Relaxed structures: InN

In strained InN, one N atom in 18 was replaced by C or Si. All runs used one cell of 36 atoms, in which the atoms and the lattice normal to the strained plane relaxed.

C substituting for N in InN (P63mc), under -1.5% of biaxial strain in the (0001) plane, 1 in 18, relaxed in PBEsol (VASP):
{"group": "R3m", "cell": {"a": 10.434, "c": 17.463}, "sites": [["C", "3a", 0, 0, 0.8196], ["In", "3a", 0, 0, 0.2774], ["In", "3a", 0, 0, 0.61], ["In", "3a", 0, 0, 0.9425], ["In", "9b", 0.1105, 0.5553, 0.1101], ["In", "9b", 0.1107, 0.2215, 0.11], ["In", "9b", 0.1109, 0.2217, 0.775], ["In", "18c", 0.0003, 0.3346, 0.6094], ["N", "3a", 0, 0, 0.1537], ["N", "3a", 0, 0, 0.4859], ["N", "9b", 0.1094, 0.5547, 0.3177], ["N", "9b", 0.1106, 0.5553, 0.9862], ["N", "9b", 0.1108, 0.5554, 0.6541], ["N", "18c", 0.0003, 0.3326, 0.1525]]}

Si substituting for N in InN (P63mc), under -1.5% of biaxial strain in the (0001) plane, 1 in 18, spin-polarized, relaxed in PBEsol (VASP):
{"group": "R3m", "cell": {"a": 10.434, "c": 17.804}, "sites": [["In", "3a", 0, 0, 0.2784], ["In", "3a", 0, 0, 0.6075], ["In", "3a", 0, 0, 0.9633], ["In", "9b", 0.0901, 0.545, 0.4322], ["In", "9b", 0.1092, 0.5546, 0.7807], ["In", "9b", 0.1101, 0.5551, 0.1086], ["In", "18c", 0.0006, 0.3382, 0.6076], ["N", "3a", 0, 0, 0.1554], ["N", "3a", 0, 0, 0.4847], ["N", "9b", 0.104, 0.552, 0.6605], ["N", "9b", 0.1064, 0.5532, 0.3123], ["N", "9b", 0.1093, 0.5547, 0.9859], ["N", "18c", 0.0005, 0.3336, 0.153], ["Si", "3a", 0, 0, 0.8267]]}
